Relaxed structures: CdZn3S3Te

In CdZn3S3Te, every Zn atom was replaced by Be, Mg, Sn or Hg. Each began in the structure of CdZn3S3Te, and the atoms and the lattice relaxed within its symmetry.

CdZn3S3Te (R3m), relaxed in N12 (VASP):
{"group": "R3m", "cell": {"a": 8.023, "c": 9.739}, "sites": [["Cd", "3a", 0, 0, 0.0153], ["S", "9b", 0.175, 0.3501, 0.0858], ["Te", "3a", 0, 0, 0.7387], ["Zn", "9b", 0.0203, 0.5102, 0.9962]]}

CdZn3S3Te (R3m), relaxed in r2SCAN (GPAW):
{"group": "R3m", "cell": {"a": 8.059, "c": 9.774}, "sites": [["Cd", "3a", 0, 0, 0.0172], ["S", "9b", 0.1756, 0.3513, 0.0852], ["Te", "3a", 0, 0, 0.7399], ["Zn", "9b", 0.019, 0.5095, 0.9958]]}

CdZn3S3Te (R3m), relaxed in LDA (SIESTA):
{"group": "R3m", "cell": {"a": 7.995, "c": 9.674}, "sites": [["Cd", "3a", 0, 0, 0.019], ["S", "9b", 0.175, 0.35, 0.0848], ["Te", "3a", 0, 0, 0.7412], ["Zn", "9b", 0.0194, 0.5097, 0.9951]]}

CdBe3S3Te (R3m), relaxed in N12 (VASP):
{"group": "R3m", "cell": {"a": 7.469, "c": 9.017}, "sites": [["Be", "9b", 0.0212, 0.5106, 0.9951], ["Cd", "3a", 0, 0, 0.0232], ["S", "9b", 0.1847, 0.3694, 0.0865], ["Te", "3a", 0, 0, 0.7319]]}

CdBe3S3Te (R3m), relaxed in r2SCAN (GPAW):
{"group": "R3m", "cell": {"a": 7.569, "c": 9.171}, "sites": [["Be", "9b", 0.0204, 0.5102, 0.9958], ["Cd", "3a", 0, 0, 0.0222], ["S", "9b", 0.1839, 0.3678, 0.0858], ["Te", "3a", 0, 0, 0.733]]}

CdMg3S3Te (R3m), relaxed in PBEsol (VASP):
{"group": "R3m", "cell": {"a": 8.329, "c": 10.144}, "sites": [["Cd", "3a", 0, 0, 0.012], ["Mg", "9b", 0.0243, 0.5121, 0.9956], ["S", "9b", 0.1699, 0.3398, 0.086], ["Te", "3a", 0, 0, 0.7434]]}

CdMg3S3Te (R3m), relaxed in N12 (VASP):
{"group": "R3m", "cell": {"a": 8.282, "c": 10.073}, "sites": [["Cd", "3a", 0, 0, 0.012], ["Mg", "9b", 0.0246, 0.5123, 0.9955], ["S", "9b", 0.171, 0.342, 0.0864], ["Te", "3a", 0, 0, 0.7423]]}

CdSn3S3Te (R3m), unstable to distortion according to a learned potential, relaxed in N12 (VASP):
{"group": "R3m", "cell": {"a": 7.828, "c": 14.229}, "sites": [["Cd", "3a", 0, 0, 0.0125], ["S", "9b", 0.1751, 0.3501, 0.0697], ["Sn", "9b", 0.1787, 0.3575, 0.3238], ["Te", "3a", 0, 0, 0.8069]]}

CdSn3S3Te (R3m), unstable to distortion according to a learned potential, relaxed in r2SCAN (GPAW):
{"group": "R3m", "cell": {"a": 7.879, "c": 14.314}, "sites": [["Cd", "3a", 0, 0, 0.0093], ["S", "9b", 0.1744, 0.3488, 0.0713], ["Sn", "9b", 0.1765, 0.353, 0.3239], ["Te", "3a", 0, 0, 0.805]]}

CdHg3S3Te (R3m), relaxed in PBEsol (VASP):
{"group": "R3m", "cell": {"a": 8.523, "c": 10.482}, "sites": [["Cd", "3a", 0, 0, 0.0203], ["Hg", "9b", 0.0133, 0.5067, 0.9927], ["S", "9b", 0.1668, 0.3335, 0.0819], ["Te", "3a", 0, 0, 0.7559]]}

CdHg3S3Te (R3m), relaxed in N12 (VASP):
{"group": "R3m", "cell": {"a": 8.553, "c": 10.529}, "sites": [["Cd", "3a", 0, 0, 0.0201], ["Hg", "9b", 0.0123, 0.5061, 0.9926], ["S", "9b", 0.0009, 0.5005, 0.7486], ["Te", "3a", 0, 0, 0.7562]]}

CdHg3S3Te (R3m), relaxed in LDA (SIESTA):
{"group": "R3m", "cell": {"a": 8.482, "c": 10.411}, "sites": [["Cd", "3a", 0, 0, 0.0172], ["Hg", "9b", 0.019, 0.5095, 0.9941], ["S", "9b", 0.0018, 0.5009, 0.7492], ["Te", "3a", 0, 0, 0.7529]]}

CdSn3S3Te (R3m), held on the lattice of CdZn3S3Te, relaxed in PBEsol (VASP):
{"group": "R3m", "cell": {"a": 8.021, "c": 9.73}, "sites": [["Cd", "3a", 0, 0, 0.917], ["S", "9b", 0.0889, 0.5444, 0.7731], ["Sn", "9b", 0.0793, 0.5396, 0.0399], ["Te", "3a", 0, 0, 0.6443]]}

CdSn3S3Te (R3m), held on the lattice of CdZn3S3Te, relaxed in N12 (VASP):
{"group": "R3m", "cell": {"a": 8.023, "c": 9.739}, "sites": [["Cd", "3a", 0, 0, 0.9226], ["S", "9b", 0.0841, 0.542, 0.7731], ["Sn", "9b", 0.0813, 0.5407, 0.0361], ["Te", "3a", 0, 0, 0.65]]}

CdSn3S3Te (R3m), held on the lattice of CdZn3S3Te, relaxed in r2SCAN (GPAW):
{"group": "R3m", "cell": {"a": 8.059, "c": 9.775}, "sites": [["Cd", "3a", 0, 0, 0.9242], ["S", "9b", 0.0831, 0.5415, 0.772], ["Sn", "9b", 0.0821, 0.541, 0.035], ["Te", "3a", 0, 0, 0.6548]]}
